Crystal record: VFeCoGa (P4222)

VFeCoGa was derived from VFeCoGa (F-43m) by rearranging the Fe and Co atoms into a pattern of space group P4222.

r2SCAN: meta-GGA DFT (VASP), gave the structure
PBEsol: plane-wave DFT (VASP), relaxed for itself
MACE-MPA-0: machine-learned potential, relaxed for itself

Computing times, on virtual CPUs of a shared Intel Xeon server
Method | k-points | One run
r2SCAN (VASP) | 5×5×5 | not given
r2SCAN (GPAW) | 5×5×5 | 28 min on 8 CPUs
PBEsol (VASP) | 5×5×5 | not given
v2-sregTM (VASP) | 5×5×5 | not given
MACE-MPA-0 | n/a | under 1 s on 1 CPU
PBEsol+DMFT (w2dynamics) | 6×6×6 | not given
One run is the wall time to compute the 16-atom cell from scratch, at fixed geometry with those k-points, plus any analysis of its bands, orbitals and charges, which differs between methods. DMFT's k-points and times are for primitive cells, which can have fewer atoms, and one run covers its bands and all the iterations of its loop.

r2SCAN tends to overstate a metal's moments. Bulk VFeCoGa (P4222 order) was computed with parallel spins. At its relaxed geometry under PBEsol, one antiparallel start ends about 20 meV per magnetic atom higher, and no other order was tried. That test may not hold for r2SCAN, which finds much larger moments.

The crystal is tetragonal (P4222). Its primitive cell in POSCAR format:
VFeCoGa
1.0
5.7509 0 0
0 -4.0665 -4.0665
0 4.0852 -4.0852
V Fe Co Ga
4 4 4 4
Direct
0.9985 0.0015 0
0.9985 0.4985 0.5
0.5015 0.0015 0.5
0.5015 0.4985 0
0.75 0.75 0.75
0.75 0.25 0.25
0.25 0.25 0.25
0.75 0.25 0.75
0.25 0.75 0.25
0.25 0.25 0.75
0.25 0.75 0.75
0.75 0.75 0.25
0.4959 0.5041 0.5
0.4959 0.9959 0
0.0041 0.5041 0
0.0041 0.9959 0.5

Formation energy (eV/atom): PBEsol gives −0.351, MACE-MPA-0 gives −0.299
Spin moment per atom (μB): PBEsol gives 0.24
Volume per atom (Å³): PBEsol gives 11.35, MACE-MPA-0 gives 11.84
Bulk modulus (GPa): MACE-MPA-0 gives 195

Dynamical mean-field theory (PBEsol+DMFT in w2dynamics; U = 7.3 eV and J = 0.88 eV on Co d; U = 6.6 eV and J = 0.82 eV on Fe d; U = 4.9 eV and J = 0.64 eV on V d) describes the paramagnet at 600 K. Such results depend on U and J. The paramagnet is a Fermi liquid. It has a mass enhancement of 1.8 and no large unscreened d moment.

A sample of this composition has been made, with a cell that fits F-43m (Chatterjee et al., 2018).

At 0 K, MACE-MPA-0 finds no imaginary vibration at the zone centre. In r2SCAN another ordering, of space group P4/nmm, lies 10 meV/atom lower.